Computed properties of ZrTiSn2S8 (P3m1)

The starting structure is that of SnS2 (P-3m1), with 1/4 of the Sn replaced by Zr and 1/4 of the Sn replaced by Ti in one ordered arrangement.

How was it computed?
The geometry is from PBE+D3(BJ) (GPAW, 550 eV cutoff) under symmetry constraints. Values from the machine-learned potential PET-OMat-S+D3(BJ) follow a separate relaxation.

Computing times, on virtual CPUs of a shared server
Method | k-points | One run
PBE+D3(BJ) (GPAW) | 9×9×1 | 2.6 min on 4 CPUs
PET-OMat-S+D3(BJ) | n/a | 1.9 s on 1 CPU
One run is the wall time to compute the 12-atom cell from scratch, at fixed geometry with those k-points, plus any analysis of its bands, orbitals and charges, which differs between methods.

The formation energy's elemental references include the S8 molecule.

Where are the atoms?
data_ZrTiSn2S8
_symmetry_space_group_name_H-M 'P3m1'
_symmetry_Int_Tables_number 156
_cell_length_a 3.59
_cell_length_b 3.59
_cell_length_c 22.804
_cell_angle_alpha 90
_cell_angle_beta 90
_cell_angle_gamma 120
loop_
_atom_site_label
_atom_site_fract_x
_atom_site_fract_y
_atom_site_fract_z
S1 0.6667 0.3333 0.0571
S2 0.3333 0.6667 0.1785
S3 0.6667 0.3333 0.3102
S4 0.3333 0.6667 0.4358
S5 0.6667 0.3333 0.5676
S6 0.3333 0.6667 0.6904
S7 0.6667 0.3333 0.8201
S8 0.3333 0.6667 0.9403
Ti1 0 0 0.9987
Zr1 0 0 0.7552
Sn1 0 0 0.2444
Sn2 0 0 0.5017

Zr has 6 S at 2.55 Å; Ti has 6 S at 2.46 Å; Sn has 6 S at 2.56 Å.

What is known of its stability?
At 0 K, PET-OMat-S+D3(BJ) finds it unstable, with imaginary vibration at the zone centre (down to 54i cm⁻¹).

What does the calculation predict?
Formation energy (eV/atom): PBE+D3(BJ) gives −1.033, PET-OMat-S+D3(BJ) gives −1.020